Relaxed structures: NiMnSb

In NiMnSb, one Ni atom in 8 was replaced by Cu, Pd or Pt. All runs used one cell of 24 atoms, in which the atoms and the lattice relaxed.

Cu substituting for Ni in NiMnSb (F-43m), 1 in 8, spin-polarized, relaxed in PBEsol (VASP):
{"group": "F-43m", "cell": {"a": 11.692}, "sites": [["Cu", "4a", 0, 0, 0], ["Mn", "16e", 0.1245, 0.1245, 0.3755], ["Mn", "16e", 0.127, 0.127, 0.873], ["Ni", "4b", 0, 0, 0.5], ["Ni", "24g", 0.0007, 0.25, 0.75], ["Sb", "16e", 0.1246, 0.1246, 0.6246], ["Sb", "16e", 0.1271, 0.1271, 0.1271]]}

Pd substituting for Ni in NiMnSb (F-43m), 1 in 8, spin-polarized, relaxed in PBEsol (VASP):
{"group": "F-43m", "cell": {"a": 11.719}, "sites": [["Mn", "16e", 0.1247, 0.1247, 0.3753], ["Mn", "16e", 0.1286, 0.1286, 0.8714], ["Ni", "4b", 0, 0, 0.5], ["Ni", "24g", 0.0008, 0.25, 0.75], ["Pd", "4a", 0, 0, 0], ["Sb", "16e", 0.1244, 0.1244, 0.6244], ["Sb", "16e", 0.129, 0.129, 0.129]]}

Pt substituting for Ni in NiMnSb (F-43m), 1 in 8, spin-polarized, relaxed in PBEsol (VASP):
{"group": "F-43m", "cell": {"a": 11.727}, "sites": [["Mn", "16e", 0.1242, 0.1242, 0.3758], ["Mn", "16e", 0.1286, 0.1286, 0.8714], ["Ni", "4b", 0, 0, 0.5], ["Ni", "24g", 0.0006, 0.25, 0.75], ["Pt", "4a", 0, 0, 0], ["Sb", "16e", 0.1245, 0.1245, 0.6245], ["Sb", "16e", 0.1297, 0.1297, 0.1297]]}
